Relaxed structures: PdPb2

Biaxial strain was applied to PdPb2 in the (001) plane. Positive strain is tensile. The atoms and the rest of the lattice relaxed, so that the only stress is the imposed one.

PdPb2 (I4/mcm), relaxed in optB86b-vdW (VASP):
{"group": "I4/mcm", "cell": {"a": 6.939, "c": 5.847}, "sites": [["Pb", "8h", 0.1625, 0.3375, 0], ["Pd", "4a", 0, 0, 0.25]]}

PdPb2 (I4/mcm), relaxed in r2SCAN+rVV10 (VASP):
{"group": "I4/mcm", "cell": {"a": 6.886, "c": 5.855}, "sites": [["Pb", "8h", 0.163, 0.337, 0], ["Pd", "4a", 0, 0, 0.25]]}

PdPb2 (I4/mcm), relaxed in PBE (SIESTA):
{"group": "I4/mcm", "cell": {"a": 7.048, "c": 5.962}, "sites": [["Pb", "8h", 0.1634, 0.3366, 0], ["Pd", "4a", 0, 0, 0.25]]}

PdPb2 (I4/mcm), -1% biaxial strain in the (001) plane, relaxed in r2SCAN (VASP):
{"group": "I4/mcm", "cell": {"a": 6.875, "c": 5.962}, "sites": [["Pb", "8h", 0.1639, 0.3361, 0], ["Pd", "4a", 0, 0, 0.25]]}

PdPb2 (I4/mcm), -1% biaxial strain in the (001) plane, relaxed in PBEsol (GPAW):
{"group": "I4/mcm", "cell": {"a": 6.801, "c": 5.864}, "sites": [["Pb", "8h", 0.1631, 0.3369, 0], ["Pd", "4a", 0, 0, 0.25]]}

PdPb2 (I4/mcm), -1% biaxial strain in the (001) plane, relaxed in optB86b-vdW (VASP):
{"group": "I4/mcm", "cell": {"a": 6.87, "c": 5.906}, "sites": [["Pb", "8h", 0.163, 0.337, 0], ["Pd", "4a", 0, 0, 0.25]]}

PdPb2 (I4/mcm), -1% biaxial strain in the (001) plane, relaxed in PBE (SIESTA):
{"group": "I4/mcm", "cell": {"a": 6.978, "c": 6.029}, "sites": [["Pb", "8h", 0.164, 0.336, 0], ["Pd", "4a", 0, 0, 0.25]]}

PdPb2 (I4/mcm), -0.5% biaxial strain in the (001) plane, relaxed in r2SCAN (VASP):
{"group": "I4/mcm", "cell": {"a": 6.91, "c": 5.928}, "sites": [["Pb", "8h", 0.1636, 0.3364, 0], ["Pd", "4a", 0, 0, 0.25]]}

PdPb2 (I4/mcm), -0.5% biaxial strain in the (001) plane, relaxed in PBEsol (GPAW):
{"group": "I4/mcm", "cell": {"a": 6.835, "c": 5.834}, "sites": [["Pb", "8h", 0.1629, 0.3371, 0], ["Pd", "4a", 0, 0, 0.25]]}

PdPb2 (I4/mcm), -0.5% biaxial strain in the (001) plane, relaxed in optB86b-vdW (VASP):
{"group": "I4/mcm", "cell": {"a": 6.904, "c": 5.875}, "sites": [["Pb", "8h", 0.1628, 0.3372, 0], ["Pd", "4a", 0, 0, 0.25]]}

PdPb2 (I4/mcm), -0.5% biaxial strain in the (001) plane, relaxed in PBE (SIESTA):
{"group": "I4/mcm", "cell": {"a": 7.013, "c": 5.993}, "sites": [["Pb", "8h", 0.1637, 0.3363, 0], ["Pd", "4a", 0, 0, 0.25]]}

PdPb2 (I4/mcm), +0.5% biaxial strain in the (001) plane, relaxed in r2SCAN (VASP):
{"group": "I4/mcm", "cell": {"a": 6.979, "c": 5.869}, "sites": [["Pb", "8h", 0.1631, 0.3369, 0], ["Pd", "4a", 0, 0, 0.25]]}

PdPb2 (I4/mcm), +0.5% biaxial strain in the (001) plane, relaxed in PBEsol (GPAW):
{"group": "I4/mcm", "cell": {"a": 6.904, "c": 5.779}, "sites": [["Pb", "8h", 0.1624, 0.3376, 0], ["Pd", "4a", 0, 0, 0.25]]}

PdPb2 (I4/mcm), +0.5% biaxial strain in the (001) plane, relaxed in optB86b-vdW (VASP):
{"group": "I4/mcm", "cell": {"a": 6.974, "c": 5.821}, "sites": [["Pb", "8h", 0.1623, 0.3377, 0], ["Pd", "4a", 0, 0, 0.25]]}

PdPb2 (I4/mcm), +0.5% biaxial strain in the (001) plane, relaxed in PBE (SIESTA):
{"group": "I4/mcm", "cell": {"a": 7.084, "c": 5.932}, "sites": [["Pb", "8h", 0.1632, 0.3368, 0], ["Pd", "4a", 0, 0, 0.25]]}

PdPb2 (I4/mcm), +1% biaxial strain in the (001) plane, relaxed in r2SCAN (VASP):
{"group": "I4/mcm", "cell": {"a": 7.014, "c": 5.842}, "sites": [["Pb", "8h", 0.1629, 0.3371, 0], ["Pd", "4a", 0, 0, 0.25]]}

PdPb2 (I4/mcm), +1% biaxial strain in the (001) plane, relaxed in PBEsol (GPAW):
{"group": "I4/mcm", "cell": {"a": 6.938, "c": 5.754}, "sites": [["Pb", "8h", 0.1622, 0.3378, 0], ["Pd", "4a", 0, 0, 0.25]]}

PdPb2 (I4/mcm), +1% biaxial strain in the (001) plane, relaxed in optB86b-vdW (VASP):
{"group": "I4/mcm", "cell": {"a": 7.008, "c": 5.796}, "sites": [["Pb", "8h", 0.1621, 0.3379, 0], ["Pd", "4a", 0, 0, 0.25]]}

PdPb2 (I4/mcm), +1% biaxial strain in the (001) plane, relaxed in r2SCAN+rVV10 (VASP):
{"group": "I4/mcm", "cell": {"a": 6.955, "c": 5.801}, "sites": [["Pb", "8h", 0.1626, 0.3374, 0], ["Pd", "4a", 0, 0, 0.25]]}

PdPb2 (I4/mcm), +1% biaxial strain in the (001) plane, relaxed in PBE (SIESTA):
{"group": "I4/mcm", "cell": {"a": 7.119, "c": 5.905}, "sites": [["Pb", "8h", 0.1631, 0.3369, 0], ["Pd", "4a", 0, 0, 0.25]]}

PdPb2 (I4/mcm), +1% biaxial strain in the (001) plane, other dimensions held, relaxed in r2SCAN (VASP):
{"group": "I4/mcm", "cell": {"a": 7.014, "c": 5.897}, "sites": [["Pb", "8h", 0.1634, 0.3366, 0], ["Pd", "4a", 0, 0, 0.25]]}

PdPb2 (I4/mcm), +1% biaxial strain in the (001) plane, other dimensions held, relaxed in PBEsol (GPAW):
{"group": "I4/mcm", "cell": {"a": 6.938, "c": 5.806}, "sites": [["Pb", "8h", 0.1627, 0.3373, 0], ["Pd", "4a", 0, 0, 0.25]]}

PdPb2 (I4/mcm), +1% biaxial strain in the (001) plane, other dimensions held, relaxed in optB86b-vdW (VASP):
{"group": "I4/mcm", "cell": {"a": 7.008, "c": 5.848}, "sites": [["Pb", "8h", 0.1626, 0.3374, 0], ["Pd", "4a", 0, 0, 0.25]]}

PdPb2 (I4/mcm), +1% biaxial strain in the (001) plane, other dimensions held, relaxed in PBE (SIESTA):
{"group": "I4/mcm", "cell": {"a": 7.119, "c": 5.962}, "sites": [["Pb", "8h", 0.1636, 0.3364, 0], ["Pd", "4a", 0, 0, 0.25]]}
